Relaxed structures: SnSSe

One point defect at a time was put into SnSSe: S vacancy (site 2 of 2); Se vacancy (site 2 of 2); O interstitial. The perfect cell has 24 atoms. Its lattice was held, and the atoms relaxed.

A neutral O interstitial in SnSSe (P3m1), 24-atom cell, relaxed in PBE+D3(BJ) (GPAW):
25
Lattice="7.4954 0 0 -3.7477 6.4912 0 0 0 11.8655" pbc="T T T"
Sn -0.02 0.088 1.444
Sn 3.728 0.09 1.515
Sn -1.899 3.34 1.498
Sn 1.859 3.34 1.498
Se 1.833 1.171 3.099
Se 5.622 1.171 3.099
Se -0.02 4.41 3.122
Se 3.728 4.454 3.081
O 3.728 3.169 5.784
S 3.728 1.585 5.89
S -1.881 5.406 6.044
S 1.841 5.406 6.044
S -0.02 2.1 6.07
Sn -0.02 4.269 7.453
Sn 3.728 4.427 7.484
Sn 1.853 0.99 7.557
Sn 5.602 0.99 7.557
S 1.93 3.201 8.865
S 5.526 3.201 8.865
S -0.02 6.347 9.004
S 3.728 6.485 9.027
Se 3.728 2.24 11.748
Se -0.02 2.279 11.728
Se -1.874 5.491 11.734
Se 1.834 5.491 11.734
